Orthorhombic Ba2MnVO6 from first principles

This crystal was modelled from Ba2FeVO6 (Pmm2; itself made from BaTiO3 by substitution) by replacing Fe by Mn.

How was it computed?
The DFT code relaxed the cell in PBEsol, with the DFT code's soft PAW datasets, plane waves to 420 eV, Gaussian smearing of 0.1 eV. That geometry also served for r2SCAN. A copy was also relaxed with the machine-learned potential PET-OMat-S.

Computing times, on virtual CPUs of a shared Intel Xeon (Granite Rapids) server
Method | k-points | One run
PBEsol | 9×4×9 | 2.5 min on 2 CPUs
r2SCAN | 9×4×9 | 4.9 min on 2 CPUs
HSE06 | 5×3×5 | 3.4 min on 6 CPUs
PET-OMat-S | n/a | under 1 s on 1 CPU
One run is the wall time to compute the 10-atom cell from scratch, at fixed geometry with those k-points, plus any analysis of its bands, orbitals and charges, which differs between methods.

A machine-learned potential finds that this structure, once disturbed, distorts and gains at least 15 meV per atom. The density of states is a broadened average over interpolated bands, and can be 20% or more from the value at the Fermi level itself. The formation energy's elemental references include antiferromagnetic fcc Mn. Bulk Ba2MnVO6 was computed with parallel spins. At its relaxed geometry under PBEsol, the lower of two antiparallel starts ends about 15 meV per magnetic atom higher, and no other order was tried.

Where are the atoms?
Orthorhombic, Pmm2 (No. 25), with a = 3.915 Å, b = 7.723 Å, c = 3.994 Å
O 1c (1/2, 0, 0.922), 2g (0, 0.240, 0.939), 1a (0, 0, 0.453), 1d (1/2, 1/2, 0.928), 1b (0, 1/2, 0.434)
V 1a (0, 0, 0.892)
Mn 1b (0, 1/2, 0.928)
Ba 2h (1/2, 0.258, 0.423)

What does the calculation predict?
Method | Formation energy (eV/atom) | Spin moment per atom (μB) | Volume per atom (Å³) | Density of states at E_F (states/eV per atom)
PBEsol | −2.563 | 0.35 | 12.08 | 0.21
PET-OMat-S | n/a | n/a | 13.50 | n/a
r2SCAN | n/a | 0.40 | n/a | 0.14

It has no band gap in PBEsol, and the states at the Fermi level are mainly V d and Mn d.

What is known of its stability?
At 0 K, PET-OMat-S finds it unstable, with imaginary vibration at the zone centre (down to 337i cm⁻¹).